Relaxed structures: Sc2InN3

One point defect at a time was put into Sc2InN3: In-on-Sc antisite (site 1 of 3); In vacancy. The perfect cell has 24 atoms. Its lattice was held, and the atoms relaxed.

A neutral In-on-Sc antisite (site 1 of 3) in Sc2InN3 (P2/m), 24-atom cell, relaxed in r2SCAN:
24
Lattice="0 -6.4428 0 5.5851 -3.2214 -0.0217 -0.0308 3.2214 7.8785" pbc="T T T"
N 5.581 -8.054 -0.02
Sc 3.718 -8.054 1.294
In 3.709 -4.832 1.311
In 0.924 -3.221 1.339
In 0.924 -0.001 1.339
N 4.628 -6.481 2.673
N 1.849 -4.832 2.68
N 4.628 -3.183 2.673
N 1.888 -1.611 2.668
Sc -0.015 -4.832 3.937
Sc 2.778 -3.217 3.931
Sc -0.011 -1.611 3.939
Sc 2.778 -0.005 3.931
N 3.675 -4.832 5.168
N 0.964 -3.213 5.22
N 3.669 -1.611 5.195
N 0.964 -0.009 5.22
In 4.629 -6.437 6.505
In 4.629 -3.227 6.505
Sc 1.841 -4.832 6.554
Sc 1.842 -1.611 6.56
N 2.741 -3.259 7.842
N 2.741 0.037 7.842
N 5.546 -1.611 7.853

A neutral In-on-Sc antisite (site 1 of 3) in Sc2InN3 (P2/m), 24-atom cell, relaxed in PBEsol:
24
Lattice="0 -6.4106 0 5.558 -3.2053 -0.0259 -0.0367 3.2053 7.8376" pbc="T T T"
N 5.554 -8.013 -0.024
Sc 3.699 -8.013 1.283
In 3.688 -4.808 1.302
In 0.918 -3.204 1.338
In 0.918 -0.001 1.338
N 4.601 -6.454 2.666
N 1.837 -4.808 2.674
N 4.601 -3.162 2.666
N 1.882 -1.603 2.659
Sc -0.018 -4.808 3.918
Sc 2.761 -3.2 3.908
Sc -0.015 -1.603 3.918
Sc 2.761 -0.005 3.908
N 3.649 -4.808 5.128
N 0.964 -3.195 5.188
N 3.642 -1.603 5.159
N 0.964 -0.01 5.188
In 4.602 -6.404 6.46
Sc 1.829 -4.808 6.517
In 4.602 -3.212 6.46
Sc 1.829 -1.603 6.524
N 2.719 -3.249 7.796
N 5.512 -1.603 7.807
N 2.719 0.043 7.796

A neutral In vacancy in Sc2InN3 (P2/m), 24-atom cell, spin-polarized, relaxed in r2SCAN:
23
Lattice="0 -6.4428 0 5.5851 -3.2214 -0.0217 -0.0308 3.2214 7.8785" pbc="T T T"
N 2.748 -3.221 0.017
N 0.051 -4.739 0.054
N 0.051 -1.704 0.054
Sc 3.739 -8.057 1.268
Sc 3.739 -4.829 1.268
In 0.895 0 1.29
In 0.93 -3.221 1.427
N 1.88 -4.849 2.65
N 4.599 -3.221 2.606
N 1.88 -1.594 2.65
N 4.6 -6.443 2.665
Sc 2.773 -3.221 3.896
Sc 5.538 -4.863 4.003
Sc 5.538 -1.579 4.003
Sc 2.803 0 3.985
N 3.626 -4.788 5.124
N 3.626 -1.655 5.124
N 1.018 -3.221 5.174
N 0.946 0 5.225
Sc 1.849 -4.817 6.528
In 4.611 -3.221 6.49
Sc 1.849 -1.626 6.528
N 2.77 -3.221 7.862

A neutral In vacancy in Sc2InN3 (P2/m), 24-atom cell, spin-polarized, relaxed in PBEsol (doubtful):
23
Lattice="0 -6.4106 0 5.558 -3.2053 -0.0259 -0.0367 3.2053 7.8376" pbc="T T T"
N 2.775 -3.205 0.019
N 0.04 -4.721 0.062
N 0.04 -1.689 0.062
Sc 3.743 -8.03 1.23
Sc 3.743 -4.791 1.23
In 0.885 0 1.273
In 0.941 -3.205 1.388
N 4.566 -3.205 2.606
N 4.563 -6.411 2.671
N 1.861 -4.834 2.656
N 1.861 -1.576 2.656
Sc 2.746 -3.205 3.869
Sc 2.782 0 3.95
Sc 5.496 -4.841 3.973
Sc 5.496 -1.57 3.973
N 3.598 -4.757 5.087
N 3.598 -1.654 5.087
N 1.002 -3.205 5.153
N 0.946 0 5.205
Sc 1.839 -4.803 6.508
In 4.587 -3.205 6.452
Sc 1.839 -1.608 6.508
N 2.748 -3.205 7.816
